Crystal record: Sr4Ni2AgAuAl8 (Cm)

This crystal was derived from Sr2NiAuAl4 (Amm2) by replacing 50% of the Au by Ag in an ordered pattern.

Method
The geometry is from r2SCAN (VASP, 450 eV cutoff) under symmetry constraints. Single-point runs followed with the hybrid HSE06 (VASP). Values from PBEsol (VASP) follow a separate relaxation.

Computing times, on virtual CPUs of a shared Intel Xeon server
Method | k-points | One run
r2SCAN (VASP) | 5×4×4 | not given
r2SCAN (GPAW) | 5×4×4 | 24 min on 8 CPUs
PBEsol (VASP) | 5×4×4 | not given
MS1 (VASP) | 5×4×4 | not given
HSE06 (VASP) | 6×4×4 | not given
One run is the wall time to compute the 16-atom cell from scratch, at fixed geometry with those k-points, plus any analysis of its bands, orbitals and charges, which differs between methods. HSE06 (VASP) takes its exact exchange from every second k-point along each axis.

The properties listed below are for a state with no moment on Ni. HSE06 tends to make a metal's bands too wide and its moments too large, so a GGA is often nearer to measurement. The density of states is a broadened average over interpolated bands, and can be 20% or more from the value at the Fermi level itself. The k-mesh alone can make changes of about 3% in the density of states, so its trend here is hardly resolved.

Structure
{"space_group": "Cm (No. 8)", "abc_angstrom": [8.354, 14.683, 6.15], "angles": [90, 109.79, 90], "sites": [["Al", "4b", 0.1125, 0.3374, 0.4506], ["Al", "4b", 0.1124, 0.1619, 0.449], ["Al", "4b", 0.4296, 0.1031, 0.7259], ["Al", "4b", 0.4335, 0.3968, 0.7264], ["Ni", "4b", 0.383, 0.25, 0.5322], ["Sr", "4b", 0.2502, 0.2507, 0.0014], ["Sr", "2a", 0.296, 0, 0.1835], ["Sr", "2a", 0.7966, 0, 0.186], ["Ag", "2a", 0.6604, 0, 0.6412], ["Au", "2a", 0.1587, 0, 0.635]]}

Stability
At 0 K, the machine-learned potential MACE-MPA-0 finds no imaginary vibration in a supercell of 32 atoms.

Properties
Property | Method and value
Formation energy (eV/atom) | r2SCAN gives −0.440, PBEsol gives −0.410
Volume per atom (Å³) | r2SCAN gives 22.18, PBEsol gives 21.55
Density of states within 0.4 eV of E_F (states/eV per atom) | r2SCAN gives 0.44, HSE06 gives 0.36, PBEsol gives 0.46

It has no band gap in r2SCAN. It has none in HSE06 either.